Crystal record: SrCoGaO6 (P-31m)

This crystal was modelled from SrIrGaO6 (P312) by replacing Ir by Co, then rearranging the Ga and Co atoms into a pattern of space group P-31m.

Method
r2SCAN: meta-GGA DFT (VASP), gave the structure
PBEsol: plane-wave DFT (VASP), relaxed for itself

Computing times, on virtual CPUs of a shared Intel Xeon server
Method | k-points | One run
r2SCAN (VASP) | 7×7×3 | 8.6 min on 16 CPUs
PBEsol (VASP) | 7×7×3 | 3.7 min on 8 CPUs
v2-sregTM (VASP) | 7×7×3 | 8.1 min on 8 CPUs
HSE06 (VASP) | 4×4×2 | 1.7 h on 16 CPUs
One run is the wall time to compute the 18-atom cell from scratch, at fixed geometry with those k-points, plus any analysis of its bands, orbitals and charges, which differs between methods.

r2SCAN often misses the gap of magnetic compounds like this one. Bulk SrCoGaO6 (P-31m order) was computed with parallel spins. At its relaxed geometry under PBEsol, one antiparallel start ends about 150 meV per magnetic atom higher, and no other order was tried. A review of the runs doubts the formation energy and spin moment per atom from r2SCAN (VASP), as the run may have ended in a false, metastable or unconverged electronic or spin state.

Structure
data_SrCoGaO6
_symmetry_space_group_name_H-M 'P-31m'
_symmetry_Int_Tables_number 162
_cell_length_a 4.901
_cell_length_b 4.901
_cell_length_c 11.054
_cell_angle_alpha 90
_cell_angle_beta 90
_cell_angle_gamma 120
loop_
_atom_site_label
_atom_site_fract_x
_atom_site_fract_y
_atom_site_fract_z
O1 0 0.4066 0.112
O2 0 0.3796 0.5907
Ga1 0.3333 0.6667 0
Co1 0.3333 0.6667 0.5
Sr1 0 0 0.2426

Stability
At 0 K, the machine-learned potential PET-OMat-S finds a vibration that is very soft or unstable. In r2SCAN another ordering, of space group P312, lies 65 meV/atom lower.

Properties
Property | Method and value
Formation energy (eV/atom) | r2SCAN gives −1.370, PBEsol gives −1.308
Spin moment per atom (μB) | r2SCAN gives 0.25, PBEsol gives 0.24
Volume per atom (Å³) | r2SCAN gives 12.77, PBEsol gives 12.62

It has no band gap in r2SCAN, and the states at the Fermi level are mainly O p. With 10×10×4 k-points in place of 7×7×3, r2SCAN converged to another spin state. The hybrid HSE06 in the program VASP disagrees on the spin moment per atom, giving 0.44 μB. PBEsol+DMFT in the program w2dynamics has no result, as its moments came out too far above those with which the cell was relaxed.